Relaxed structures: Ti4Cu2O

In Ti4Cu2O, one Ti atom in 16 (16-fold site) was replaced by Mn, Mo or Sn. All runs used one cell of 28 atoms, in which the atoms and the lattice relaxed.

Mn substituting for Ti (16-fold site) in Ti4Cu2O (Fd-3m), 1 in 16, spin-polarized, relaxed in PBEsol:
{"group": "Imm2", "cell": {"a": 7.941, "b": 8.021, "c": 11.272}, "sites": [["Cu", "4c", 0.164, 0.5, 0.3341], ["Cu", "4c", 0.1704, 0, 0.417], ["Cu", "4d", 0, 0.1677, 0.5813], ["Cu", "4d", 0, 0.3342, 0.1665], ["Mn", "2b", 0, 0.5, 0.9502], ["O", "4c", 0.2499, 0.5, 0.623], ["O", "4d", 0, 0.2431, 0.8729], ["Ti", "2a", 0, 0, 0.1785], ["Ti", "2a", 0, 0, 0.8153], ["Ti", "2b", 0, 0.5, 0.5676], ["Ti", "4c", 0.2479, 0, 0.6268], ["Ti", "4d", 0, 0.2475, 0.3728], ["Ti", "8e", 0.1779, 0.3224, 0.7514], ["Ti", "8e", 0.1796, 0.183, 0.9985]]}

Mn substituting for Ti (16-fold site) in Ti4Cu2O (Fd-3m), 1 in 16, spin-polarized, relaxed in r2SCAN (doubtful):
{"group": "Imm2", "cell": {"a": 8.032, "b": 8.114, "c": 11.354}, "sites": [["Cu", "4c", 0.1625, 0.5, 0.3342], ["Cu", "4c", 0.1734, 0, 0.4166], ["Cu", "4d", 0, 0.1696, 0.583], ["Cu", "4d", 0, 0.3322, 0.1644], ["Mn", "2b", 0, 0.5, 0.9496], ["O", "4c", 0.2497, 0.5, 0.6241], ["O", "4d", 0, 0.2375, 0.872], ["Ti", "2a", 0, 0, 0.1823], ["Ti", "2a", 0, 0, 0.8156], ["Ti", "2b", 0, 0.5, 0.5656], ["Ti", "4c", 0.2458, 0, 0.6283], ["Ti", "4d", 0, 0.247, 0.3737], ["Ti", "8e", 0.1821, 0.3178, 0.7506], ["Ti", "8e", 0.184, 0.181, 0.998]]}

Mo substituting for Ti (16-fold site) in Ti4Cu2O (Fd-3m), 1 in 16, spin-polarized, relaxed in PBEsol:
{"group": "Imm2", "cell": {"a": 7.985, "b": 7.989, "c": 11.285}, "sites": [["Cu", "4c", 0.1626, 0, 0.4157], ["Cu", "4c", 0.1672, 0.5, 0.3315], ["Cu", "4d", 0, 0.1659, 0.5836], ["Cu", "4d", 0, 0.3336, 0.1678], ["Mo", "2b", 0, 0.5, 0.937], ["O", "4c", 0.2494, 0.5, 0.6237], ["O", "4d", 0, 0.2475, 0.8758], ["Ti", "2a", 0, 0, 0.1796], ["Ti", "2a", 0, 0, 0.8189], ["Ti", "2b", 0, 0.5, 0.5675], ["Ti", "4c", 0.2485, 0.5, 0.1226], ["Ti", "4d", 0, 0.2519, 0.3753], ["Ti", "8e", 0.1786, 0.3227, 0.7513], ["Ti", "8e", 0.1804, 0.1822, 0]]}

Mo substituting for Ti (16-fold site) in Ti4Cu2O (Fd-3m), 1 in 16, spin-polarized, relaxed in r2SCAN (doubtful):
{"group": "Imm2", "cell": {"a": 8.049, "b": 8.06, "c": 11.345}, "sites": [["Cu", "4c", 0.1631, 0, 0.5845], ["Cu", "4c", 0.1692, 0.5, 0.6662], ["Cu", "4d", 0, 0.1679, 0.4161], ["Cu", "4d", 0, 0.3349, 0.8333], ["Mo", "2b", 0, 0.5, 0.0635], ["O", "4c", 0.249, 0.5, 0.3763], ["O", "4d", 0, 0.2473, 0.1237], ["Ti", "2a", 0, 0, 0.1835], ["Ti", "2a", 0, 0, 0.8193], ["Ti", "2b", 0, 0.5, 0.436], ["Ti", "4c", 0.2498, 0.5, 0.8763], ["Ti", "4d", 0, 0.2504, 0.6265], ["Ti", "8e", 0.1809, 0.3199, 0.2485], ["Ti", "8e", 0.1824, 0.1861, 0.9995]]}

Sn substituting for Ti (16-fold site) in Ti4Cu2O (Fd-3m), 1 in 16, spin-polarized, relaxed in PBEsol:
{"group": "Imm2", "cell": {"a": 7.866, "b": 8.295, "c": 11.29}, "sites": [["Cu", "4c", 0.1589, 0.5, 0.3335], ["Cu", "4c", 0.1665, 0, 0.4161], ["Cu", "4d", 0, 0.1705, 0.5811], ["Cu", "4d", 0, 0.3229, 0.1679], ["O", "4c", 0.2483, 0.5, 0.6251], ["O", "4d", 0, 0.2222, 0.8668], ["Sn", "2b", 0, 0.5, 0.9568], ["Ti", "2a", 0, 0, 0.1804], ["Ti", "2a", 0, 0, 0.8083], ["Ti", "2b", 0, 0.5, 0.5689], ["Ti", "4c", 0.2457, 0, 0.6301], ["Ti", "4d", 0, 0.2497, 0.3748], ["Ti", "8e", 0.1791, 0.3188, 0.7509], ["Ti", "8e", 0.1808, 0.1752, 0.9978]]}

Sn substituting for Ti (16-fold site) in Ti4Cu2O (Fd-3m), 1 in 16, spin-polarized, relaxed in r2SCAN (doubtful):
{"group": "Imm2", "cell": {"a": 7.952, "b": 8.335, "c": 11.37}, "sites": [["Cu", "4c", 0.1592, 0.5, 0.3336], ["Cu", "4c", 0.1679, 0, 0.416], ["Cu", "4d", 0, 0.1698, 0.5811], ["Cu", "4d", 0, 0.3233, 0.1673], ["O", "4c", 0.2481, 0.5, 0.6249], ["O", "4d", 0, 0.2218, 0.8667], ["Sn", "2b", 0, 0.5, 0.9578], ["Ti", "2a", 0, 0, 0.1827], ["Ti", "2a", 0, 0, 0.8077], ["Ti", "2b", 0, 0.5, 0.5671], ["Ti", "4c", 0.2453, 0, 0.6302], ["Ti", "4d", 0, 0.2496, 0.3747], ["Ti", "8e", 0.1792, 0.3186, 0.751], ["Ti", "8e", 0.1811, 0.1752, 0.9979]]}
